Crystal record: TiMnCoPt (Pmmm)

The starting structure is a calculated one from the Open Quantum Materials Database.

VASP relaxed the cell in PBEsol, with PBE PAW potentials (Ti_sv, Mn_pv, Co, Pt), a 500 eV cutoff, Gaussian smearing of 0.1 eV. A copy was also relaxed with the machine-learned potential MACE-MPA-0.

Computing times, on virtual CPUs of a shared AMD EPYC server
Method | k-points | One run
PBEsol (VASP) | 10×10×10 | not given
r2SCAN (our DFT code) | 10×10×10 | 56 s on 1 CPU
MACE-MPA-0 | n/a | under 1 s on 1 CPU
PBEsol+DMFT (w2dynamics) | 14×12×12 | not given
One run is the wall time to compute the 4-atom cell from scratch, at fixed geometry with those k-points, plus any analysis of its bands, orbitals and charges, which differs between methods. DMFT's k-points and times are for primitive cells, which can have fewer atoms, and one run covers its bands and all the iterations of its loop.

The formation energy's elemental references include antiferromagnetic fcc Mn. The anisotropy is the energy with the spins across an axis, as a mean over such directions, less that with them along it. Here that axis is the orthorhombic axis of 3.85 Å. It is the spin-orbit part alone, with no dipolar or shape energy, for a perfectly ordered crystal at 0 K, from the magnetic force theorem on a finer k-mesh than the one listed (in the first method, 18×17×17). In tests on 17 metals, PBEsol gave the measured sign for 16, but came within a factor of two for only 10. Bulk TiMnCoPt was computed with parallel spins. At its relaxed geometry under PBEsol, the lower of two antiparallel starts ends about 20 meV per magnetic atom higher, and no other order was tried.

The crystal is orthorhombic (Pmmm). Its primitive cell in POSCAR format:
TiMnCoPt
1.0
3.5853 0 0
0 3.7777 0
0 0 3.8483
Ti Mn Co Pt
1 1 1 1
Direct
0 0 0
0 0.5 0.5
0.5 0.5 0
0.5 0 0.5

Formation energy (eV/atom): PBEsol gives −0.476, MACE-MPA-0 gives −0.494
Spin moment per atom (μB): PBEsol gives 0.85
Volume per atom (Å³): PBEsol gives 13.03, MACE-MPA-0 gives 13.69
Magnetocrystalline anisotropy (positive for an easy axis), in meV/atom: PBEsol gives 0.068

It has no band gap in PBEsol, and the states at the Fermi level are mainly Co d and Mn d. With levels on about a quarter more k-points along each axis than its usual fine mesh, PBEsol gives a magnetocrystalline anisotropy (positive for an easy axis) of 0.086 meV/atom. LDA in the program GPAW disagrees on the spin moment per atom, giving 0.47 μB. r2SCAN-L in the program VASP has no result, as it failed a test of convergence. The hybrid HSE06 in our DFT code has no result, as its electronic state failed the program's own checks. Dynamical mean-field theory (PBEsol+DMFT in w2dynamics; U = 7.3 eV and J = 0.88 eV on Co d; U = 6 eV and J = 0.76 eV on Mn d; U = 3.7 eV and J = 0.57 eV on Ti d) describes the paramagnet at 600 K. Such results depend on U and J. The paramagnet is a bad metal, in which d electrons of Mn scatter too strongly to form quasiparticles, so it has no mass enhancement. It has unscreened d moments of up to 2.9 μB.

At 0 K, PBEsol finds no imaginary vibration at the zone centre.